Relaxed structures from a DFT study of interstitial Ru in TiO2 (P42/mnm)

They can include metastable forms and reference structures, such as a clean host or a free molecule. Learned potentials proposed many of the starting structures, and made any amorphous part.

A periodic cell (O128RuTi64, charge +4, atomic moments summing to 1.9 μB), relaxed in r2SCAN:
193
Lattice="-9.1927 -9.1927 0 9.1927 -9.1927 0 0 -9.1927 11.8124" pbc="T T T"
O -1.37 -15.197 0
Ti -0.026 -13.753 0.002
Ti 4.623 -13.748 0.002
O -3.227 -12.38 -0.001
O 1.387 -12.378 0
O -5.823 -10.791 0.001
O -1.423 -10.582 0.001
O 3.204 -10.593 -0.001
Ti -4.279 -9.267 0
Ru -6.895 -9.192 0
Ti 4.608 -9.2 0.002
Ti 8.875 -9.117 -0.001
O -3.195 -7.779 0
O 1.391 -7.791 0
O -5.969 -5.991 0.001
O -1.401 -6.006 0.002
O 3.209 -6.006 0
O -1.402 -1.412 -0.001
O -8.138 -9.995 1.352
O -5.653 -8.389 1.355
O -0.944 -17.503 1.532
Ti -2.32 -16.046 1.479
Ti 2.299 -15.878 1.549
O -3.683 -14.689 1.474
O 0.915 -14.62 1.492
O -5.512 -12.96 1.492
O -0.914 -12.89 1.476
O 3.692 -12.89 1.482
Ti -6.895 -11.703 1.546
Ti -2.264 -11.517 1.488
Ti 2.299 -11.476 1.468
Ti 6.9 -11.518 1.512
O -3.654 -10.074 1.534
O 0.893 -10.088 1.47
O 5.512 -10.092 1.48
O -0.918 -8.293 1.481
O 3.703 -8.297 1.47
Ti -2.295 -6.871 1.509
Ti 2.302 -6.902 1.47
O -3.68 -5.474 1.475
O 0.905 -5.495 1.481
O -0.917 -3.718 1.474
O 1.399 -16.949 2.929
Ti 4.635 -13.751 2.946
O -5.998 -10.631 2.928
O 3.2 -10.589 2.95
O 7.857 -10.609 2.93
Ti -0.004 -9.19 2.929
Ti 4.614 -9.19 2.927
O -3.263 -7.778 2.932
O 1.396 -7.795 2.949
Ti -0.033 -4.639 2.946
Ti 0.048 -18.348 3.025
O -3.205 -16.969 2.961
O -1.393 -15.18 2.953
O 3.232 -15.18 2.977
Ti -4.576 -13.815 3.007
Ti -0.014 -13.762 3.009
O -7.829 -12.398 2.977
O -3.205 -12.398 2.953
O 1.383 -12.375 2.954
O 6.002 -12.371 2.963
O -1.391 -10.607 2.96
Ti -4.638 -9.226 3.025
O -1.407 -6.014 2.964
O 3.213 -6.01 2.954
O 0.924 -19.272 4.435
O -0.879 -17.486 4.411
O 3.672 -17.498 4.435
Ti -2.287 -16.076 4.42
O -3.686 -14.689 4.449
O 0.899 -14.681 4.428
O 5.503 -14.68 4.429
O -5.496 -12.897 4.427
O -0.912 -12.889 4.447
O 3.697 -12.885 4.42
O 8.287 -12.899 4.429
Ti -2.313 -11.506 4.424
Ti 2.292 -11.494 4.399
Ti 6.939 -11.462 4.449
O -3.72 -10.092 4.412
O 0.904 -10.083 4.43
O 5.513 -10.084 4.422
O -0.916 -8.301 4.422
O 3.692 -8.3 4.431
Ti -2.339 -6.927 4.449
Ti 2.308 -6.892 4.404
O 0.899 -5.5 4.419
Ti 2.281 -16.096 4.482
Ti -6.87 -11.478 4.475
O -1.396 -19.771 5.914
O -3.201 -16.998 5.898
O 1.388 -16.979 5.913
O -5.996 -15.188 5.906
O -1.399 -15.202 5.917
O 3.198 -15.188 5.906
Ti -4.602 -13.777 5.94
Ti -0.001 -13.805 5.94
Ti 4.596 -13.772 5.872
O -7.794 -12.389 5.905
O -3.199 -12.374 5.916
O 1.397 -12.388 5.906
O 5.995 -12.375 5.895
O -5.986 -10.598 5.914
O -1.397 -10.577 5.896
O 3.207 -10.598 5.899
Ti 0.004 -9.195 5.854
Ti 4.594 -9.191 5.855
O -3.2 -7.807 5.915
O 1.389 -7.786 5.899
O -1.398 -6.01 5.896
Ti 0.006 -4.606 5.872
Ti 0.002 -18.386 5.957
Ti 4.592 -18.382 5.957
Ti -6.917 -16.098 7.336
Ti 2.314 -11.481 7.33
O -0.91 -22.08 7.363
Ti -2.31 -20.694 7.392
Ti 2.287 -20.685 7.408
O -3.718 -19.283 7.401
O 0.903 -19.277 7.381
O -5.52 -17.496 7.378
O -0.918 -17.493 7.389
O 3.691 -17.493 7.383
Ti -2.344 -16.115 7.363
Ti 2.303 -16.083 7.412
Ti 6.907 -16.07 7.387
O -8.294 -14.68 7.385
O -3.691 -14.679 7.383
O 0.898 -14.692 7.392
O 5.507 -14.688 7.364
O -5.496 -12.884 7.393
O -0.908 -12.896 7.383
O 3.697 -12.896 7.383
Ti -2.257 -11.456 7.363
O -3.681 -10.083 7.389
O 0.923 -10.079 7.377
O -0.876 -8.291 7.4
Ti -0.021 -22.956 8.805
Ti -4.645 -18.422 8.787
O -5.96 -15.179 8.835
O -1.406 -15.206 8.848
Ti 4.609 -13.814 8.803
O -3.19 -12.37 8.848
O 1.364 -12.397 8.836
Ti 0.043 -9.155 8.786
O -3.204 -21.59 8.859
O 1.383 -21.567 8.858
O -1.392 -19.8 8.852
O 3.2 -19.782 8.863
Ti -0.019 -18.387 8.885
Ti 4.599 -18.387 8.882
O -3.262 -16.968 8.882
O 1.396 -16.988 8.862
O 5.987 -16.97 8.851
O -7.791 -16.947 8.884
O 3.212 -15.202 8.858
O 7.8 -15.178 8.859
Ti -0.04 -13.826 8.866
Ti -4.563 -13.745 8.865
O -1.335 -10.605 8.88
O 3.196 -10.627 8.882
O 0.916 -23.81 10.321
O -0.914 -22.081 10.338
O 3.69 -22.082 10.331
Ti -2.277 -20.723 10.333
Ti 2.293 -20.675 10.341
O -3.653 -19.266 10.28
O 0.892 -19.28 10.342
O 5.513 -19.283 10.332
O -0.917 -17.484 10.332
O 3.703 -17.488 10.342
O 8.25 -17.503 10.278
Ti -2.305 -16.059 10.3
Ti 2.297 -16.101 10.343
Ti 6.859 -16.06 10.324
Ti -6.893 -15.873 10.266
O -3.68 -14.666 10.338
O 0.903 -14.687 10.33
O 5.509 -14.687 10.336
O 3.681 -12.957 10.321
O -0.917 -12.909 10.337
Ti 2.296 -11.698 10.264
Ti -2.302 -11.511 10.302
O -5.651 -17.581 10.46
O 1.057 -9.995 10.458
O 1.226 -25.978 11.811
O 5.996 -21.571 11.811
Ti -0.013 -18.376 11.81
O 6.018 -16.994 11.811
Ti -0.028 -13.828 11.809
Ti 4.621 -13.824 11.81
O 1.372 -12.393 11.811

A periodic cell (O128RuTi64, charge +3, atomic moments summing to 1 μB), relaxed in r2SCAN:
193
Lattice="-9.1927 -9.1927 0 9.1927 -9.1927 0 0 -9.1927 11.8124" pbc="T T T"
O -1.37 -15.203 -0.001
Ti 4.598 -13.784 0.002
O -1.415 -10.591 -0.001
O 7.78 -10.599 -0.001
Ti 4.604 -9.201 0
Ti 8.861 -9.098 -0.001
O -8.167 -9.98 1.353
O -5.62 -8.4 1.362
O -0.974 -17.505 1.543
Ti -2.33 -16.04 1.478
Ti 2.265 -15.975 1.513
O -3.69 -14.683 1.467
O 0.923 -14.615 1.503
O -5.523 -12.961 1.497
O -0.913 -12.899 1.469
O 3.684 -12.897 1.475
Ti -6.869 -11.621 1.514
Ti -2.254 -11.533 1.483
Ti 2.295 -11.48 1.469
Ti 6.879 -11.531 1.504
O -3.629 -10.078 1.543
O 0.895 -10.088 1.47
O 5.504 -10.091 1.48
O -0.918 -8.295 1.481
O 3.697 -8.301 1.469
Ti -2.285 -6.871 1.499
Ti 2.3 -6.901 1.468
O -3.687 -5.483 1.472
O 0.909 -5.49 1.474
O -0.918 -3.712 1.472
O 1.389 -16.971 2.935
Ti 4.602 -13.782 2.941
O -5.992 -10.61 2.934
O 3.2 -10.592 2.948
O 7.846 -10.616 2.929
Ti -0.001 -9.195 2.934
Ti 4.607 -9.19 2.931
O -3.254 -7.774 2.932
O 1.393 -7.794 2.948
Ti -0.011 -4.619 2.944
Ti 0.021 -18.377 3.01
O -3.218 -16.964 2.961
O -1.399 -15.18 2.952
O 3.207 -15.19 2.957
Ti -4.588 -13.807 2.995
Ti -0.01 -13.769 2.993
O -7.811 -12.388 2.956
O -3.203 -12.401 2.952
O 1.38 -12.37 2.957
O 5.99 -12.379 2.959
O -1.382 -10.616 2.959
Ti -4.622 -9.206 3.008
O -1.4 -6.009 2.957
O 3.211 -6.015 2.956
O 0.911 -19.279 4.432
O -0.887 -17.49 4.408
O 3.681 -17.493 4.432
Ti -2.297 -16.079 4.42
O -3.692 -14.689 4.448
O 0.897 -14.684 4.429
O 5.495 -14.686 4.424
O -5.499 -12.895 4.427
O -0.91 -12.89 4.449
O 3.692 -12.89 4.418
O 8.291 -12.896 4.424
Ti -2.308 -11.503 4.422
Ti 2.295 -11.491 4.409
Ti 6.923 -11.475 4.441
O -3.715 -10.091 4.41
O 0.905 -10.081 4.431
O 5.511 -10.085 4.42
O -0.917 -8.302 4.42
O 3.688 -8.303 4.431
Ti -2.327 -6.915 4.44
Ti 2.303 -6.896 4.412
O 0.901 -5.496 4.417
Ti 2.288 -16.085 4.46
Ti -6.881 -11.486 4.458
O -1.401 -19.774 5.908
Ti 0.002 -18.383 5.946
Ti 4.593 -18.386 5.943
O -3.2 -16.997 5.899
O 1.387 -16.981 5.905
O -5.998 -15.19 5.907
O -1.402 -15.2 5.915
O 3.195 -15.19 5.902
Ti -4.599 -13.782 5.933
Ti -0.006 -13.799 5.931
Ti 4.599 -13.777 5.876
O -7.794 -12.389 5.901
O -3.201 -12.379 5.915
O 1.397 -12.389 5.906
O 5.994 -12.38 5.893
O -5.987 -10.597 5.906
O -1.402 -10.582 5.9
O 3.205 -10.597 5.904
Ti 0 -9.19 5.866
Ti 4.592 -9.194 5.862
O -3.198 -7.804 5.909
O 1.387 -7.788 5.902
O -1.399 -6.008 5.894
Ti 0.001 -4.602 5.878
Ti 2.307 -11.491 7.346
O -0.908 -22.081 7.36
Ti -2.302 -20.691 7.388
Ti 2.29 -20.683 7.396
O -3.713 -19.282 7.398
O 0.905 -19.276 7.377
O -5.512 -17.493 7.377
O -0.919 -17.494 7.388
O 3.688 -17.496 7.379
Ti -6.91 -16.089 7.351
Ti -2.331 -16.105 7.367
Ti 2.295 -16.087 7.397
Ti 6.904 -16.078 7.385
O -8.295 -14.684 7.381
O -3.7 -14.684 7.385
O 0.9 -14.689 7.391
O 5.502 -14.689 7.361
O -5.501 -12.89 7.391
O -0.905 -12.894 7.385
O 3.695 -12.896 7.381
Ti -2.273 -11.47 7.368
O -3.684 -10.084 7.389
O 0.912 -10.086 7.377
O -0.885 -8.296 7.401
Ti -0.012 -22.964 8.816
O -1.382 -19.808 8.847
Ti -4.626 -18.402 8.798
O 5.975 -16.964 8.849
Ti 4.602 -13.815 8.812
Ti 0.023 -9.187 8.803
O -3.201 -21.594 8.855
O 1.381 -21.562 8.851
O 3.2 -19.785 8.861
Ti -0.016 -18.39 8.878
Ti 4.593 -18.384 8.876
O -7.802 -16.97 8.874
O -3.254 -16.966 8.878
O 1.392 -16.987 8.86
O -5.985 -15.19 8.852
O -1.4 -15.202 8.851
O 3.211 -15.208 8.853
O 7.796 -15.18 8.857
Ti -4.596 -13.775 8.867
Ti -0.018 -13.804 8.866
O -3.202 -12.379 8.851
O 1.381 -12.388 8.852
O -1.346 -10.615 8.879
O 3.201 -10.609 8.875
O 0.925 -23.806 10.308
O -0.911 -22.09 10.341
O 3.683 -22.09 10.335
Ti -2.269 -20.74 10.33
Ti 2.292 -20.677 10.34
O -3.627 -19.271 10.264
O 0.895 -19.279 10.339
O 5.51 -19.285 10.329
O -0.912 -17.489 10.328
O 3.697 -17.49 10.339
O 8.22 -17.506 10.265
Ti -2.294 -16.058 10.305
Ti 2.295 -16.1 10.337
Ti 6.852 -16.053 10.324
Ti -6.925 -15.972 10.297
O -3.685 -14.678 10.337
O 0.908 -14.682 10.334
O 5.505 -14.683 10.339
O 3.67 -12.96 10.31
O -0.916 -12.906 10.338
Ti 2.325 -11.624 10.293
Ti -2.322 -11.524 10.307
O -5.619 -17.591 10.449
O 1.027 -9.978 10.453
O 1.151 -25.926 11.81
Ti 0.005 -22.975 11.811
O -3.23 -21.572 11.808
O 1.384 -21.571 11.811
O 5.987 -21.583 11.81
O -5.765 -20.021 11.81
O 3.203 -19.787 11.81
Ti -4.272 -18.498 11.809
Ru -6.895 -18.373 11.811
Ti -0.014 -18.379 11.81
O -3.188 -16.986 11.81
O 1.388 -16.984 11.81
O 6.007 -16.989 11.809
O -5.976 -15.213 11.811
O -1.398 -15.192 11.811
O 3.208 -15.201 11.81
Ti -0.013 -13.804 11.807
Ti 4.595 -13.81 11.81
O 1.374 -12.367 11.81

A periodic cell (O128RuTi64, charge +6, atomic moments summing to 1.9 μB), relaxed in r2SCAN:
193
Lattice="-9.1927 -9.1927 0 9.1927 -9.1927 0 0 -9.1927 11.8124" pbc="T T T"
O -1.365 -15.139 0.001
Ti -4.538 -13.834 0.002
Ti 4.581 -13.784 0.003
Ti 0.017 -13.702 0.001
O -3.213 -12.388 0.003
O 1.404 -12.362 0.002
O 5.954 -12.398 0.001
O -1.413 -10.588 0.001
O 3.248 -10.617 0.002
Ru -7.155 -9.248 0
Ti 0.007 -9.182 0
Ti 4.447 -9.187 0.002
Ti 7.382 -9.096 0.001
O -3.236 -7.782 0.002
O 1.418 -7.812 0.003
O 6.025 -7.738 0
O -5.97 -6.023 0.001
O -1.389 -6.045 0.003
O 3.239 -6.031 0
Ti -0.018 -4.698 0
O 1.355 -3.217 0
O -1.273 -1.634 0
O -5.78 -8.459 1.288
O -8.047 -10 1.399
O 5.725 -9.974 1.367
O -1.038 -17.515 1.483
O -3.677 -14.664 1.493
O 0.926 -14.612 1.487
O -5.498 -12.97 1.482
O -0.9 -12.875 1.487
O 3.676 -12.927 1.484
Ti -6.878 -11.758 1.546
Ti 6.926 -11.665 1.521
Ti -2.251 -11.499 1.482
Ti 2.311 -11.483 1.5
O -3.688 -10.081 1.512
O 0.917 -10.094 1.474
O -0.91 -8.308 1.475
O 3.723 -8.321 1.5
Ti -2.306 -6.899 1.512
Ti 2.321 -6.898 1.483
O -3.67 -5.487 1.476
O 0.931 -5.517 1.48
O -0.923 -3.806 1.491
Ti -2.258 -15.885 1.551
Ti 2.287 -15.903 1.552
O 1.355 -16.954 2.92
Ti 4.629 -13.79 2.943
O -6.001 -10.657 2.93
O 3.274 -10.61 2.931
O 7.871 -10.65 2.916
Ti 0.009 -9.191 2.928
Ti 4.747 -9.182 2.928
O -3.27 -7.798 2.924
Ti -0.038 -18.312 3.002
O -3.196 -16.924 2.964
O -1.357 -15.157 2.998
O 3.245 -15.226 2.972
Ti -4.583 -13.771 3.047
Ti 0.037 -13.72 3.006
O -7.837 -12.419 2.979
O -3.204 -12.394 2.955
O 1.407 -12.357 2.962
O 5.973 -12.376 2.973
O -1.393 -10.602 2.962
Ti -4.652 -9.281 3.029
O 1.409 -7.801 2.952
O -1.395 -6.051 2.964
O 3.224 -6.014 2.958
Ti -0.006 -4.7 2.983
O 0.9 -19.267 4.399
O -0.907 -17.494 4.413
O 3.668 -17.523 4.429
O 0.921 -14.678 4.426
O 5.509 -14.692 4.427
O -5.507 -12.898 4.441
O -0.897 -12.889 4.447
O 3.692 -12.905 4.419
O 8.292 -12.925 4.424
Ti -2.3 -11.515 4.425
Ti 2.356 -11.461 4.41
O -3.722 -10.102 4.413
O 0.924 -10.086 4.428
O 5.546 -10.08 4.426
O -0.913 -8.318 4.431
O 3.728 -8.318 4.404
Ti -2.336 -6.953 4.426
Ti 2.355 -6.921 4.404
O 0.917 -5.519 4.44
Ti -2.303 -16.064 4.481
Ti 2.285 -16.111 4.489
O -3.683 -14.681 4.453
Ti -6.947 -11.473 4.477
Ti 6.968 -11.474 4.451
O 1.398 -21.574 5.918
O -1.386 -19.788 5.914
O -3.206 -17 5.907
O 1.398 -17.001 5.913
O -5.986 -15.213 5.914
O -1.392 -15.208 5.929
O 3.21 -15.216 5.901
Ti 0.005 -13.826 5.921
Ti 4.6 -13.779 5.858
O -3.193 -12.382 5.921
O 1.4 -12.383 5.894
O 5.997 -12.382 5.893
O -5.984 -10.594 5.904
O -1.383 -10.597 5.902
O 3.21 -10.596 5.91
Ti 0.023 -9.211 5.855
Ti 4.586 -9.192 5.868
O -3.206 -7.809 5.908
O 1.396 -7.807 5.9
O -1.392 -6.02 5.887
Ti 0.012 -4.61 5.887
Ti 0.014 -18.403 5.964
Ti 4.583 -18.386 5.956
Ti -4.607 -13.783 5.954
Ti -6.936 -16.114 7.338
Ti 6.893 -16.067 7.338
Ti 2.246 -11.489 7.33
O -0.901 -22.079 7.365
Ti -2.323 -20.704 7.392
Ti 2.351 -20.645 7.407
O -3.723 -19.291 7.406
O 0.921 -19.279 7.385
O -5.53 -17.519 7.383
O -0.914 -17.508 7.382
O 3.727 -17.511 7.414
Ti -2.351 -16.147 7.403
Ti 2.326 -16.117 7.418
O -8.275 -14.674 7.388
O -3.686 -14.692 7.387
O 0.915 -14.712 7.378
O 5.511 -14.684 7.361
O -5.503 -12.902 7.394
O -0.899 -12.926 7.389
O 3.685 -12.904 7.375
Ti -2.234 -11.484 7.355
O -3.647 -10.081 7.39
O 0.902 -10.077 7.414
O -0.906 -8.307 7.402
Ti 0.024 -22.905 8.803
Ti -4.681 -18.469 8.793
O -5.952 -15.223 8.84
O 7.836 -15.157 8.818
Ti -0.019 -13.877 8.832
Ti 4.588 -13.802 8.768
O -3.221 -12.378 8.839
O 1.355 -12.421 8.834
Ti -0.046 -9.138 8.814
O -3.206 -21.593 8.859
O 1.406 -21.548 8.852
O -1.399 -19.796 8.854
O 3.27 -19.801 8.885
Ti -0.019 -18.397 8.889
Ti 4.738 -18.368 8.884
O -3.27 -16.987 8.892
O 1.405 -16.996 8.863
O -7.84 -16.948 8.891
O 5.996 -16.926 8.852
O -1.398 -15.242 8.851
O 3.221 -15.211 8.858
Ti -4.578 -13.789 8.87
O -1.321 -10.651 8.899
O 3.192 -10.659 8.882
O 0.924 -23.801 10.325
O -0.901 -22.068 10.328
O 3.673 -22.117 10.331
Ti -2.276 -20.713 10.332
Ti 2.305 -20.675 10.316
O -3.688 -19.273 10.297
O 0.912 -19.287 10.339
O -0.913 -17.501 10.341
O 3.722 -17.515 10.315
O 8.156 -17.516 10.332
Ti -2.314 -16.081 10.309
Ti 2.302 -16.098 10.344
Ti -6.912 -15.897 10.265
Ti 6.937 -15.888 10.267
O -3.672 -14.678 10.337
O 0.927 -14.71 10.334
O 5.516 -14.666 10.323
O -0.926 -12.997 10.324
O 3.695 -12.971 10.332
Ti 2.314 -11.761 10.268
Ti -2.282 -11.661 10.293
O 5.727 -19.166 10.45
O 1.148 -10 10.407
O -5.772 -17.653 10.508
O 1.21 -25.983 11.81
O -5.91 -19.945 11.811
Ti -4.336 -18.445 11.81

A periodic cell (O128RuTi64, charge +5, atomic moments summing to 2.8 μB), relaxed in r2SCAN:
193
Lattice="-9.1927 -9.1927 0 9.1927 -9.1927 0 0 -9.1927 11.8124" pbc="T T T"
O 1.397 -16.98 0
O 3.207 -15.187 0.02
Ti -4.648 -13.747 0.026
Ti 4.646 -9.229 0.025
O -3.206 -7.789 0.021
O 5.99 -7.784 0.002
O 3.203 -5.999 0.003
O 1.378 -3.179 0.009
O -1.376 -1.412 0.008
Ti 0.022 -18.403 0.063
Ti -0.013 -4.578 0.063
Ti -2.295 -16.067 1.44
Ti -2.293 -11.484 1.414
Ti 2.289 -11.491 1.415
Ti 2.295 -6.911 1.441
O -0.901 -17.485 1.479
Ti 2.296 -16.1 1.516
O -3.698 -14.668 1.466
O 0.901 -14.682 1.477
O -5.5 -12.873 1.489
O -0.908 -12.891 1.464
O 3.693 -12.873 1.464
Ti -6.899 -11.491 1.541
Ti 6.904 -11.484 1.541
O -8.284 -10.084 1.491
O -3.693 -10.102 1.467
O 0.908 -10.083 1.466
O 5.5 -10.102 1.491
O -5.494 -8.306 1.489
O -0.9 -8.291 1.476
O 3.698 -8.306 1.466
Ti -2.294 -6.873 1.515
O -3.698 -5.476 1.489
O 0.9 -5.491 1.48
O -0.908 -3.699 1.489
O -3.207 -16.98 2.936
Ti -0.022 -13.764 2.892
Ti 4.548 -13.746 2.929
O 1.376 -12.369 2.947
O -1.377 -10.603 2.947
Ti -4.545 -9.227 2.929
Ti 0.015 -9.205 2.893
O 3.207 -5.993 2.935
Ti -0.014 -18.376 2.99
O 1.396 -16.985 2.966
O -1.397 -15.187 2.956
O 3.203 -15.191 2.953
Ti -4.587 -13.812 2.963
O -7.798 -12.379 2.959
O -3.176 -12.391 2.97
O 5.977 -12.378 2.963
O -5.975 -10.596 2.965
O 3.176 -10.583 2.968
O 7.799 -10.596 2.958
Ti 4.591 -9.168 2.961
O -3.203 -7.783 2.953
O 1.397 -7.786 2.957
O -1.397 -5.989 2.967
Ti 0.003 -4.597 2.988
Ti -2.271 -11.527 4.342
Ti 2.262 -11.436 4.34
O 0.901 -19.282 4.438
O -0.917 -17.494 4.432
O 3.704 -17.496 4.413
Ti -2.315 -16.1 4.369
Ti 2.331 -16.121 4.435
O -3.693 -14.696 4.431
O 0.942 -14.681 4.404
O 5.488 -14.669 4.412
O -5.504 -12.905 4.424
O 8.291 -12.885 4.437
O 5.503 -10.07 4.423
O -0.943 -8.291 4.403
O 3.692 -8.277 4.431
Ti -2.34 -6.853 4.437
Ti 2.308 -6.862 4.368
O 0.915 -5.48 4.432
O -0.889 -12.918 4.458
O 3.632 -12.902 4.457
Ti -6.885 -11.485 4.459
Ti 6.873 -11.484 4.462
O -3.632 -10.072 4.458
O 0.888 -10.054 4.458
Ti -0.002 -14.003 5.816
O -3.244 -12.379 5.841
O 3.245 -10.595 5.84
Ti 0 -8.962 5.821
Ti 0.001 -22.961 5.915
O 1.409 -21.577 5.917
O -1.409 -19.784 5.917
Ti -0.007 -18.392 5.916
Ti -4.568 -18.326 5.898
Ti 4.575 -18.333 5.866
O -3.205 -16.981 5.908
O 1.388 -16.976 5.901
O 5.978 -16.961 5.91
O -5.987 -15.187 5.909
O -1.382 -15.244 5.894
O 3.214 -15.205 5.91
Ti -4.644 -13.823 5.9
Ti 4.601 -13.833 5.861
O 5.976 -12.391 5.904
O -5.975 -10.583 5.905
O 1.384 -7.729 5.895
O -1.388 -5.999 5.901
O 1.237 -12.257 6.065
O -1.235 -10.716 6.064
O -0.907 -22.083 7.385
Ti -2.312 -20.693 7.382
Ti 2.312 -20.667 7.386
O -3.735 -19.3 7.385
O 0.907 -19.277 7.383
O -5.521 -17.488 7.384
O -0.912 -17.491 7.385
O 3.69 -17.489 7.385
Ti -2.324 -16.12 7.382
Ti 2.311 -16.12 7.386
Ti -6.869 -16.047 7.385
Ti 6.882 -16.048 7.382
O -8.281 -14.676 7.383
O -3.671 -14.679 7.384
O 0.915 -14.673 7.383
O 5.503 -14.679 7.383
O -1.071 -13.044 7.385
O -5.457 -12.867 7.383
O 3.706 -12.921 7.384
Ti -2.708 -11.56 7.385
Ru -0.001 -11.487 7.384
Ti 2.71 -11.414 7.385
O -3.705 -10.054 7.384
O 1.071 -9.93 7.383
O -0.915 -8.301 7.385
O 1.236 -12.257 8.704
O -1.236 -10.717 8.704
Ti 0.007 -22.969 8.851
O -3.217 -21.584 8.863
O 1.409 -21.576 8.851
O -1.409 -19.783 8.851
O 3.217 -19.776 8.864
Ti -0.001 -18.399 8.853
Ti -4.547 -18.343 8.869
Ti 4.592 -18.334 8.908
O -3.205 -16.98 8.859
O 1.388 -16.975 8.867
O 5.979 -16.962 8.858
O -7.81 -16.923 8.873
O -5.987 -15.187 8.86
O -1.383 -15.246 8.873
O 3.215 -15.206 8.857
O 7.805 -15.192 8.867
Ti 0.001 -14.013 8.945
Ti -4.625 -13.841 8.871
Ti 4.616 -13.835 8.902
O -3.245 -12.379 8.928
O 3.245 -10.595 8.928
Ti 0.001 -8.97 8.951
O 0.917 -23.866 10.336
O -0.9 -22.078 10.331
O 3.69 -22.098 10.344
Ti -2.307 -20.684 10.308
Ti 2.319 -20.682 10.305
O -3.688 -19.262 10.344
O 0.902 -19.283 10.331
O 5.561 -19.265 10.311
O -5.499 -17.47 10.338
O -0.915 -17.495 10.336
Ti 2.34 -16.121 10.332
Ti 6.861 -16.045 10.333
O -3.691 -14.698 10.336
O -0.887 -12.921 10.31
O 3.632 -12.903 10.309
O 0.889 -10.056 10.31
O 3.705 -17.498 10.356
O 8.251 -17.485 10.364
Ti -6.877 -16.068 10.399
Ti -2.307 -16.111 10.4
O 0.943 -14.683 10.364
O 5.489 -14.672 10.355
Ti -2.259 -11.541 10.428
Ti 2.27 -11.447 10.426
O -1.396 -24.375 11.802
Ti 0.015 -22.985 11.778
O -3.217 -21.572 11.803
O 1.395 -21.572 11.809
O -6.016 -19.776 11.798
O -1.394 -19.788 11.81
O 3.216 -19.789 11.805
Ti -4.605 -18.356 11.805
Ti -0.004 -18.378 11.779
O 1.397 -16.986 11.801
O -1.396 -15.188 11.811
Ti -4.591 -13.807 11.806
O -3.176 -12.391 11.799

A periodic cell (O52RuTi26, charge +6, atomic moments summing to 1.9 μB), relaxed in r2SCAN:
79
Lattice="9.1927 0 -2.9531 0 4.5963 -8.8593 4.5963 9.1927 0" pbc="T T T"
O 8.28 5.527 -10.367
O 8.279 10.078 -10.382
O 10.071 12.947 -10.383
Ti 6.912 6.911 -10.312
O 10.12 8.33 -10.327
Ti 11.482 11.587 -10.304
Ti 9.171 4.726 -8.907
O 1.373 6.073 -8.875
O 10.567 6.053 -8.861
O 3.221 7.792 -8.86
O 7.795 7.803 -8.85
Ti 9.179 9.219 -8.871
O 5.979 10.621 -8.891
O 10.559 10.638 -8.893
O 7.786 12.391 -8.882
O 12.353 12.435 -8.902
Ti 4.584 4.525 -8.832
O 6 6.008 -8.843
Ti 4.653 9.115 -8.828
Ti 11.472 7.002 -7.461
O 5.476 3.725 -7.375
O 0.909 3.764 -7.387
O 3.657 5.486 -7.398
O 8.281 5.497 -7.36
Ti 2.351 6.86 -7.413
Ti 6.867 6.853 -7.441
O 10.074 8.363 -7.36
O 3.631 10.099 -7.442
O 8.234 10.112 -7.419
O 12.842 10.139 -7.403
Ti 11.442 11.531 -7.435
Ti 6.811 11.581 -7.375
O 5.53 8.343 -7.345
Ti 9.176 4.411 -6.01
O 5.891 6.04 -5.968
Ti 4.505 9.324 -5.958
Ti 9.164 9.433 -5.989
O 3.192 3.178 -5.914
O 7.802 3.161 -5.926
Ti 4.483 4.591 -5.88
O 3.182 7.82 -5.897
O 5.938 10.65 -5.928
O 10.545 10.683 -5.922
O 10.379 6.164 -5.76
O 7.972 7.681 -5.76
O 0.914 3.734 -4.479
O 5.493 8.397 -4.455
Ti 2.259 2.278 -4.449
Ti 6.879 2.325 -4.444
O 5.512 3.753 -4.448
O 10.131 3.775 -4.448
O 8.103 5.372 -4.44
O 3.638 5.498 -4.407
Ti 6.44 6.865 -4.437
Ru 9.177 6.921 -4.443
Ti 11.918 6.983 -4.447
O 10.25 8.476 -4.443
O 8.221 10.072 -4.438
O 12.843 10.094 -4.431
O 10.382 6.168 -3.123
O 7.978 7.685 -3.122
O 1.349 1.481 -2.951
O 5.953 1.495 -2.958
O 3.213 3.175 -2.98
O 7.809 3.164 -2.963
Ti 4.574 4.512 -2.974
O 3.263 7.809 -3.03
Ti 4.587 9.333 -2.951
Ti 9.188 4.413 -2.898
O 5.897 6.038 -2.9
O 12.463 7.808 -2.913
Ti 9.173 9.44 -2.873
Ti 2.307 2.38 -1.483
O 5.511 3.708 -1.48
O 3.669 5.451 -1.472
O 5.524 8.35 -1.523
O 3.648 0.921 -1.449
Ti 6.886 6.838 -1.421
Ti 0.087 0.06 -0.045
